Computed properties of PtInSn (Pmmn)

The starting structure is that of PtIn2 (Fm-3m), with 1/2 of the In replaced by Sn in one ordered arrangement.

PBEsol: plane-wave DFT (VASP), gave the structure
MACE-MPA-0: machine-learned potential, relaxed for itself

Computing times, on virtual CPUs of a shared server
Method | k-points | One run
PBEsol (VASP) | 7×7×3 | 4.3 min on 2 CPUs
MACE-MPA-0 | n/a | under 1 s on 1 CPU
One run is the wall time to compute the 12-atom cell from scratch, at fixed geometry with those k-points, plus any analysis of its bands, orbitals and charges, which differs between methods.

The density of states is a broadened average over interpolated bands, and can be 20% or more from the value at the Fermi level itself.

The crystal is orthorhombic (Pmmn). Its primitive cell in JSON:
{"lattice_angstrom": [[4.5332, 0.0, 0.0], [0.0, 4.5407, 0.0], [0.0, 0.0, 12.7539]], "species": ["In", "In", "In", "In", "Sn", "Sn", "Sn", "Sn", "Pt", "Pt", "Pt", "Pt"], "fractional": [[0.0, 0.5, 0.499], [0.0, 0.5, 0.2508], [0.5, 0.0, 0.7492], [0.5, 0.0, 0.501], [0.5, 0.0, 0.2517], [0.5, 0.0, 0.9988], [0.0, 0.5, 0.0012], [0.0, 0.5, 0.7483], [0.0, 0.0, 0.6274], [0.5, 0.5, 0.3726], [0.0, 0.0, 0.1235], [0.5, 0.5, 0.8765]]}

Formation energy (eV/atom): PBEsol gives −0.504, MACE-MPA-0 gives −0.503
Volume per atom (Å³): PBEsol gives 21.88, MACE-MPA-0 gives 22.85
Bulk modulus (GPa): PBEsol gives 107, MACE-MPA-0 gives 84
Density of states within 0.4 eV of E_F (states/eV per atom): PBEsol gives 0.33
Shear modulus (GPa): PBEsol gives 34, MACE-MPA-0 gives 29
Highest phonon at Γ (cm⁻¹): PBEsol gives 171, MACE-MPA-0 gives 154

It has no band gap in PBEsol.

At 0 K, PBEsol finds no imaginary vibration at the zone centre.